Crystal record: Zr2TiGeSi4 (Pm)

Zr2TiGeSi4 was derived from Zr2TiPtSi4 (Pm; itself made from TiSi by substitution) by replacing Pt by Ge.

How was it computed?
VASP relaxed the cell in r2SCAN, with PBE PAW potentials (Si, Ti_sv, Ge_d, Zr_sv), a 500 eV cutoff, Gaussian smearing of 0.1 eV. A copy was also relaxed with PBE (Quantum ESPRESSO), the machine-learned potential PET-OMat-S and AM05 (VASP).

Computing times, on virtual CPUs of a shared server
Method | k-points | One run
r2SCAN (VASP) | 8×10×6 | not given
PBE (Quantum ESPRESSO) | 8×10×6 | 2.9 min on 8 CPUs
AM05 (VASP) | 8×10×6 | not given
PET-OMat-S | n/a | under 1 s on 1 CPU
One run is the wall time to compute the 8-atom cell from scratch, at fixed geometry with those k-points, plus any analysis of its bands, orbitals and charges, which differs between methods.

The density of states is a broadened average over interpolated bands, and can be 20% or more from the value at the Fermi level itself.

Where are the atoms?
The crystal is monoclinic, Pm (No. 6), with a = 5.270 Å, b = 3.659 Å, c = 7.113 Å, β = 90.4°. Its sites are Si 1b (0.839, 1/2, 0.534), 1a (0.117, 0, 0.444), 1a (0.387, 0, 0.966), 1b (0.644, 1/2, 0.041); Ti 1a (0.600, 0, 0.314); Zr 1b (0.347, 1/2, 0.677), 1b (0.117, 1/2, 0.169); Ge 1a (0.948, 0, 0.855).

What is known of its stability?
At 0 K, PET-OMat-S finds no imaginary vibration in a supercell of 32 atoms.

What does the calculation predict?
Method | Formation energy (eV/atom) | Volume per atom (Å³) | Bulk modulus (GPa) | Density of states at E_F (states/eV per atom)
r2SCAN | −0.416 | 17.15 | n/a | 0.44
PBE | −0.441 | 17.25 | n/a | 0.52
PET-OMat-S | −0.442 | 17.25 | 113 | n/a
AM05 | −0.537 | 16.67 | n/a | 0.49

It has no band gap in r2SCAN, and the states at the Fermi level are mainly Ti d and Zr d.